Tetragonal CdZn3O2Te2 from first principles

CdZn3O2Te2 was modelled from CdZn3S2Te2 (P-4m2; itself made from ZnTe by substitution) by replacing S by O.

Method
Structure relaxed by PBE in the program VASP. Relaxed separately: the machine-learned potential MACE-MPA-0.

Computing times, on virtual CPUs of a shared server
Method | k-points | One run
PBE (VASP) | 10×10×4 | 3.6 min on 2 CPUs
MACE-MPA-0 | n/a | under 1 s on 1 CPU
One run is the wall time to compute the 8-atom cell from scratch, at fixed geometry with those k-points, plus any analysis of its bands, orbitals and charges, which differs between methods.

A machine-learned potential finds that this structure, once disturbed, distorts and gains at least 126 meV per atom. The density of states is a broadened average over interpolated bands, and can be 20% or more from the value at the Fermi level itself. The orbitals' densities at the program's own Fermi level add up to more than the PBE density of states. Two such values in three are over 10% too low, and some by half.

Structure
The crystal is tetragonal (P-4m2). Its primitive cell in JSON:
{"lattice_angstrom": [[-3.9835, 0.0, 0.0], [0.0, -3.9835, 0.0], [0.0, 0.0, 10.3789]], "species": ["O", "O", "Zn", "Zn", "Zn", "Cd", "Te", "Te"], "fractional": [[0.0, 0.5, 0.062], [0.5, 0.0, 0.938], [0.0, 0.0, 0.0], [0.5, 0.5, 0.1468], [0.5, 0.5, 0.8532], [0.0, 0.0, 0.5], [0.5, 0.0, 0.3114], [0.0, 0.5, 0.6886]]}

Properties
Property | PBE | MACE-MPA-0
Formation energy (eV/atom) | −0.683 | −0.759
Volume per atom (Å³) | 20.59 | 20.51
Bulk modulus (GPa) | n/a | 68
Density of states at E_F (states/eV per atom) | 0.05 | n/a

It has no band gap in PBE, and the states at the Fermi level are mainly Te p.

Stability
At 0 K, MACE-MPA-0 finds a vibration that is very soft or unstable.